Crystal record: SnGe3Se4 (Cmmm)

The starting structure is that of GeSe (Fm-3m), with 1/4 of the Ge replaced by Sn in one ordered arrangement.

We optimised the atoms and lattice with plane-wave PBE in VASP, keeping the symmetry. For comparison we relaxed it with the machine-learned potential SevenNet-0.

Computing times, on virtual CPUs of a shared server
Method | k-points | One run
PBE (VASP) | 4×4×6 | not given
r2SCAN (VASP) | 4×4×6 | not given
HSE06 (PySCF) | 2×2×4 | 18 min on 1 CPU
SevenNet-0 | n/a | under 1 s on 1 CPU
One run is the wall time to compute the 8-atom cell from scratch, at fixed geometry with those k-points, plus any analysis of its bands, orbitals and charges, which differs between methods.

A machine-learned potential finds that this structure, once disturbed, distorts and gains at least 23 meV per atom.

The crystal is orthorhombic (Cmmm). Its primitive cell in fractional coordinates:
a, b, c = 7.066, 7.066, 4.072 Å; α, β, γ = 90°, 90°, 109.38°
Ge 0.5 0 0
Ge 0.5 0.5 0.5
Ge 0 0.5 0
Se 0.262 0.262 0
Se 0.256 0.744 0.5
Se 0.744 0.256 0.5
Se 0.738 0.738 0
Sn 0 0 0.5

Sn has 6 Se at 2.95 Å; Ge has 6 Se at 2.81 to 2.88 Å.

Property | PBE | SevenNet-0
Formation energy (eV/atom) | −0.257 | −0.253
Volume per atom (Å³) | 23.97 | 24.22
Bulk modulus (GPa) | n/a | 60

It has no band gap in PBE.

At 0 K, SevenNet-0 finds it unstable, with imaginary vibration at the zone centre (down to 117i cm⁻¹).